Computed properties of PtSeO4 (Cmcm)

PtSeO4 was modelled from NiSeO4 (Cmcm) by replacing Ni by Pt.

r2SCAN: meta-GGA DFT (our DFT code), gave the structure
G0W0@r2SCAN: many-body GW (VASP), at the r2SCAN geometry
PBEsol: plane-wave DFT (our DFT code), relaxed for itself

Computing times, on virtual CPUs of a shared AMD EPYC server
Method | k-points | One run
r2SCAN (our DFT code) | 7×7×5 | 91 s on 1 CPU
r2SCAN (VASP) | 7×7×5 | not given
PBEsol (our DFT code) | 7×7×5 | 50 s on 1 CPU
r2SCAN+rVV10 (our DFT code) | 7×7×5 | 39 s on 1 CPU
HSE06 (our DFT code) | 7×7×5 | 93 s on 6 CPUs
HISS (our DFT code) | 7×7×5 | 95 s on 6 CPUs
G0W0@r2SCAN (VASP) | 3×3×2 | not given
evGW@r2SCAN (VASP) | 3×3×2 | not given
One run is the wall time to compute the 12-atom cell from scratch, at fixed geometry with those k-points, plus any analysis of its bands, orbitals and charges, which differs between methods.

The cell's proportions changed by 46% as it relaxed. The G0W0@r2SCAN gap is rough, as its basis and k-mesh aren't fully converged. Spin-orbit coupling is left out of the properties listed below, though the crystal holds Pt.

data_PtSeO4
_symmetry_space_group_name_H-M 'Cmcm'
_symmetry_Int_Tables_number 63
_cell_length_a 6.529
_cell_length_b 6.847
_cell_length_c 6.434
_cell_angle_alpha 90
_cell_angle_beta 90
_cell_angle_gamma 90
loop_
_atom_site_label
_atom_site_fract_x
_atom_site_fract_y
_atom_site_fract_z
O1 0 0.7099 0.0367
O2 0.1846 0.045 0.25
Pt1 0 0 0
Se1 0 0.5642 0.25

Property | r2SCAN | G0W0@r2SCAN | PBEsol
Band gap (eV) | 0.44 | 1.29 | 0.12
Formation energy (eV/atom) | −0.571 | n/a | −0.597
Volume per atom (Å³) | 11.98 | n/a | 11.75
Harmonic-mean electron mass (m_e) | 0.487 | n/a | n/a

In r2SCAN the gap is direct; the valence edge is mainly O p and Pt d. evGW@r2SCAN tends to overestimate gaps. The self-consistent evGW@r2SCAN in the program VASP gives a band gap of 1.58 eV. The hybrid HISS in our DFT code disagrees on the band gap, giving 2.55 eV. Local-orbital LDA in the program SIESTA disagrees on the formation energy, giving −0.852 eV/atom.

At 0 K, PBEsol finds it unstable against strain.